Relaxed structures: Sb2S3

Biaxial strain was applied to Sb2S3 in the (0001) plane. Positive strain is tensile. The atoms and the rest of the lattice relaxed, so that the only stress is the imposed one.

Sb2S3 (R-3m), -0.5% biaxial strain in the (0001) plane, relaxed in PBE+D3(BJ) (ABINIT):
{"group": "R-3m", "cell": {"a": 3.863, "c": 27.301}, "sites": [["S", "3a", 0, 0, 0], ["S", "6c", 0, 0, 0.2142], ["Sb", "6c", 0, 0, 0.3994]]}

Sb2S3 (R-3m), -1% biaxial strain in the (0001) plane, relaxed in PBE+D3(BJ) (ABINIT) (doubtful):
{"group": "R-3m", "cell": {"a": 3.844, "c": 27.488}, "sites": [["S", "3a", 0, 0, 0], ["S", "6c", 0, 0, 0.2144], ["Sb", "6c", 0, 0, 0.3992]]}

Sb2S3 (R-3m), -1.5% biaxial strain in the (0001) plane, relaxed in PBE+D3(BJ) (ABINIT) (doubtful):
{"group": "R-3m", "cell": {"a": 3.824, "c": 27.62}, "sites": [["S", "3a", 0, 0, 0], ["S", "6c", 0, 0, 0.2143], ["Sb", "6c", 0, 0, 0.3992]]}

Sb2S3 (R-3m), -1.5% biaxial strain in the (0001) plane, other dimensions held, relaxed in PBE+D3(BJ) (ABINIT):
{"group": "R-3m", "cell": {"a": 3.824, "c": 27.158}, "sites": [["S", "3a", 0, 0, 0], ["S", "6c", 0, 0, 0.2128], ["Sb", "6c", 0, 0, 0.3999]]}
